Relaxed structures: TiSi2

Biaxial strain was applied to TiSi2 in the (001) plane. Positive strain is tensile. The atoms and the rest of the lattice relaxed, so that the only stress is the imposed one.

TiSi2 (Fddd), +1.2% biaxial strain in the (001) plane, relaxed in PBEsol (VASP):
{"group": "Fddd", "origin": 2, "cell": {"a": 4.819, "b": 8.28, "c": 8.474}, "sites": [["Si", "16f", 0.125, 0.2891, 0.125], ["Ti", "8b", 0.125, 0.125, 0.625]]}

TiSi2 (Fddd), +2.4% biaxial strain in the (001) plane, relaxed in PBEsol (VASP):
{"group": "Fddd", "origin": 2, "cell": {"a": 4.876, "b": 8.379, "c": 8.45}, "sites": [["Si", "16f", 0.125, 0.2894, 0.125], ["Ti", "8b", 0.125, 0.125, 0.625]]}

TiSi2 (Fddd), +3.6% biaxial strain in the (001) plane, relaxed in PBEsol (VASP):
{"group": "Fddd", "origin": 2, "cell": {"a": 4.933, "b": 8.424, "c": 8.477}, "sites": [["Si", "16g", 0.125, 0.125, 0.4601], ["Ti", "8a", 0.125, 0.125, 0.125]]}

TiSi2 (Fddd), +3.6% biaxial strain in the (001) plane, other dimensions held, relaxed in PBEsol (VASP):
{"group": "Fddd", "origin": 2, "cell": {"a": 4.933, "b": 8.477, "c": 8.498}, "sites": [["Si", "16f", 0.125, 0.2895, 0.125], ["Ti", "8b", 0.125, 0.125, 0.625]]}
